Tetragonal MgAl2GeN4 from first principles

MgAl2GeN4 was built from MgGa2GeN4 (I-4; itself made from InAlN2 by substitution) by replacing Ga by Al.

How was it computed?
PBEsol: plane-wave DFT (VASP), gave the structure
HSE06@PBE: hybrid DFT (GPAW), at the PBEsol geometry
PET-OMAD-S: machine-learned potential, relaxed for itself

Computing times, on virtual CPUs of a shared Intel Xeon server
Method | k-points | One run
PBEsol (VASP) | 8×8×8 | not given
r2SCAN (VASP) | 8×8×8 | not given
HSE06@PBE (GPAW) | 5×5×5 | 4 min on 4 CPUs
PET-OMAD-S | n/a | under 1 s on 1 CPU
One run is the wall time to compute the 8-atom cell from scratch, at fixed geometry with those k-points, plus any analysis of its bands, orbitals and charges, which differs between methods.

For the thermal conductivity, force constants were fitted to randomly displaced supercells, with k-meshes of their own, for the phonons' Boltzmann equation with three-phonon, four-phonon and isotope scattering. The crystal is perfect, ordered and at its 0 K volume, and conduction by electrons is left out. With PBEsol, half of 51 measured crystals came within a fifth and nine in ten within a factor of 1.7, not counting the softest and most anharmonic, for which no value is given. A learned potential lacks long-range dipole forces, and is typically 10 to 25% from DFT.

Where are the atoms?
The crystal is tetragonal (I-4). Its primitive cell in extended XYZ format, in Å:
8
Lattice="-2.2259 2.2259 4.4664 2.2259 -2.2259 4.4664 2.2259 2.2259 -4.4664" pbc="T T T"
N 1.032 3.397 -1.177
N 1.194 -1.171 3.29
N 1.055 1.032 1.177
N 1.171 1.194 5.643
Mg 0 0 4.466
Al 0 2.226 2.233
Al 0 0 0
Ge 2.226 0 2.233

What does the calculation predict?
Property | Method and value
Band gap (eV) | PBEsol gives 2.98, HSE06@PBE gives 4.38
Formation energy (eV/atom) | PBEsol gives −1.069, PET-OMAD-S gives −1.054
Volume per atom (Å³) | PBEsol gives 11.06, PET-OMAD-S gives 11.08
Mean lattice thermal conductivity at 300 K (W/(m K)) | PBEsol gives 81.8, PET-OMAD-S gives 80.0

In PBEsol the gap is nearly direct; the valence edge is mainly N p.

What is known of its stability?
At 0 K, PBEsol finds no imaginary vibration at the zone centre.